Relaxed structures: MgHOF

In MgHOF, one O atom in 8 was replaced by Cl or Se. All runs used one cell of 32 atoms, in which the atoms and the lattice relaxed.

MgHOF (Pnma), relaxed in r2SCAN (VASP):
{"group": "Pnma", "cell": {"a": 10.063, "b": 3.072, "c": 4.588}, "sites": [["F", "4c", 0.2075, 0.25, 0.2479], ["H", "4c", 0.0652, 0.25, 0.5743], ["Mg", "4c", 0.1319, 0.75, 0.0072], ["O", "4c", 0.0472, 0.25, 0.7807]]}

Cl substituting for O in MgHOF (Pnma), 1 in 8, relaxed in r2SCAN (VASP):
32
Lattice="0.0259 3.1258 -4.9863 0.0259 -3.1258 -4.9863 -10.2427 0 0.0608" pbc="T T T"
F -2.79 -0.816 -8.475
H -0.515 0.781 -7.847
Mg -6.464 -0.786 -7.462
Mg -3.403 0.781 -7.384
H -9.644 -0.881 -6.786
O -4.601 -0.691 -6.582
F -7.213 0.781 -6.452
F -7.163 -2.344 -6.154
F -2.102 0.781 -5.951
F -2.207 -2.344 -5.945
O -9.748 -0.81 -5.824
O -9.748 2.373 -5.824
H -4.55 -0.592 -5.62
H -4.55 2.155 -5.62
H -6.424 -2.344 -5.326
Mg -1.33 -0.78 -4.864
Mg -8.852 0.781 -4.904
Mg -1.33 2.343 -4.864
Mg -8.985 -2.344 -4.721
H -5.782 0.781 -4.378
Cl -5.385 -2.344 -4.117
O -0.391 0.781 -3.909
O -0.494 -2.344 -3.828
F -7.998 -0.792 -3.797
F -7.998 2.355 -3.797
F -2.816 -0.747 -3.489
O -5.603 0.781 -3.421
H -0.493 0.781 -2.946
Mg -6.49 -0.777 -2.476
Mg -3.69 0.781 -2.431
H -9.67 -0.682 -1.799
O -4.627 -0.872 -1.595

Cl substituting for O in MgHOF (Pnma), 1 in 8, relaxed in PBEsol (VASP):
32
Lattice="0.0195 3.1388 -4.9567 0.0195 -3.1388 -4.9567 -10.3121 0 0.0471" pbc="T T T"
F -2.845 -0.814 -8.471
H -0.565 0.785 -7.779
Mg -6.509 -0.79 -7.412
Mg -3.437 0.785 -7.352
H -9.687 -0.883 -6.771
O -4.631 -0.697 -6.55
F -7.243 0.785 -6.381
F -7.234 -2.354 -6.12
F -2.203 -2.354 -5.956
F -2.087 0.785 -5.96
O -9.808 -0.813 -5.8
O -9.808 2.383 -5.8
H -4.578 -0.623 -5.574
H -4.578 2.192 -5.574
H -6.483 -2.354 -5.283
Mg -1.336 -0.786 -4.853
Mg -8.924 0.785 -4.868
Mg -1.336 2.355 -4.853
Mg -9.058 -2.354 -4.685
H -5.857 0.785 -4.383
Cl -5.429 -2.354 -4.107
O -0.412 0.785 -3.878
O -0.517 -2.354 -3.8
F -8.07 -0.797 -3.748
F -8.07 2.366 -3.748
F -2.865 -0.755 -3.514
O -5.653 0.785 -3.42
H -0.537 0.785 -2.906
Mg -6.529 -0.779 -2.455
Mg -3.725 0.785 -2.447
H -9.706 -0.687 -1.815
O -4.651 -0.872 -1.594

Se substituting for O in MgHOF (Pnma), 1 in 8, relaxed in r2SCAN (VASP):
32
Lattice="-0.0202 3.1156 -4.9255 -0.0202 -3.1156 -4.9255 -10.2149 0 -0.0449" pbc="T T T"
F -2.757 -0.817 -8.306
H -0.524 0.779 -7.784
Mg -6.568 -0.815 -7.412
Mg -3.473 0.779 -7.246
H -9.658 -0.829 -6.886
O -4.665 -0.688 -6.511
F -7.328 0.779 -6.333
F -2.215 -2.337 -5.881
O -9.789 -0.78 -5.932
F -2.13 0.779 -5.858
O -9.789 2.338 -5.932
H -4.65 -0.774 -5.543
H -4.65 2.332 -5.543
H -6.27 -2.337 -5.24
Mg -8.906 -2.337 -4.909
Mg -8.873 0.779 -4.941
Mg -1.34 -0.787 -4.813
Mg -1.34 2.345 -4.813
H -5.719 0.779 -4.398
Se -5.393 -2.337 -4.097
O -0.432 -2.337 -3.819
F -8.104 -0.77 -3.837
O -0.406 0.779 -3.838
F -8.104 2.328 -3.837
F -2.737 -0.741 -3.381
O -5.605 0.779 -3.442
H -0.584 0.779 -2.891
Mg -6.548 -0.743 -2.487
Mg -3.738 0.779 -2.431
H -9.638 -0.729 -1.96
O -4.645 -0.87 -1.585
F -7.486 0.779 -1.524

Se substituting for O in MgHOF (Pnma), 1 in 8, relaxed in PBEsol (VASP):
32
Lattice="-0.0324 3.1264 -4.9123 -0.0324 -3.1264 -4.9123 -10.2658 0 -0.0699" pbc="T T T"
F -2.817 -0.813 -8.328
H -0.584 0.782 -7.745
Mg -6.602 -0.813 -7.401
Mg -3.515 0.782 -7.231
H -9.681 -0.832 -6.895
O -4.7 -0.695 -6.509
F -7.355 0.782 -6.309
F -2.209 -2.345 -5.911
O -9.828 -0.784 -5.931
F -2.118 0.782 -5.888
O -9.828 2.347 -5.931
H -4.701 -0.823 -5.53
H -4.701 2.386 -5.53
H -6.388 -2.345 -5.231
Mg -8.97 -2.345 -4.89
Mg -8.928 0.782 -4.931
Mg -1.35 -0.792 -4.818
Mg -1.35 2.355 -4.818
H -5.765 0.782 -4.426
Se -5.427 -2.345 -4.122
O -0.46 -2.345 -3.803
F -8.164 -0.777 -3.807
O -0.432 0.782 -3.826
F -8.164 2.34 -3.807
O -5.649 0.782 -3.459
F -2.784 -0.751 -3.416
H -0.628 0.782 -2.87
Mg -6.569 -0.75 -2.489
Mg -3.772 0.782 -2.462
H -9.649 -0.731 -1.983
O -4.667 -0.868 -1.596
F -7.503 0.782 -1.507
